ZrW3C2 (P63/mmc)

This crystal was built from HfW3C2 (P63/mmc; itself made from Ti3C2Si by substitution) by replacing Hf by Zr.

How was it computed?
The geometry is from PBEsol (VASP, 520 eV cutoff) under symmetry constraints. Values from the machine-learned potential SevenNet-0 follow a separate relaxation.

Computing times, on virtual CPUs of a shared server
Method | k-points | One run
PBEsol (VASP) | 12×12×2 | 4 min on 2 CPUs
SevenNet-0 | n/a | under 1 s on 1 CPU
One run is the wall time to compute the 12-atom cell from scratch, at fixed geometry with those k-points, plus any analysis of its bands, orbitals and charges, which differs between methods.

The density of states is a broadened average over interpolated bands, and can be 20% or more from the value at the Fermi level itself. The formation energy's elemental references include diamond-cubic C.

Where are the atoms?
data_ZrW3C2
_symmetry_space_group_name_H-M 'P63/mmc'
_symmetry_Int_Tables_number 194
_cell_length_a 3.033
_cell_length_b 3.033
_cell_length_c 20.048
_cell_angle_alpha 90
_cell_angle_beta 90
_cell_angle_gamma 120
loop_
_atom_site_label
_atom_site_fract_x
_atom_site_fract_y
_atom_site_fract_z
C1 0.3333 0.6667 0.0649
Zr1 0 0 0.25
W1 0.6667 0.3333 0.1228
W2 0 0 0

What does the calculation predict?
Property | PBEsol | SevenNet-0
Formation energy (eV/atom) | 0.107 | 0.023
Volume per atom (Å³) | 13.31 | 13.93
Bulk modulus (GPa) | n/a | 208
Density of states within 0.4 eV of E_F (states/eV per atom) | 0.70 | n/a

It has no band gap in PBEsol, and the states at the Fermi level are mainly W d and Zr d.

What is known of its stability?
At 0 K, SevenNet-0 finds a vibration that is very soft or unstable. In PBEsol it is unstable against its elements.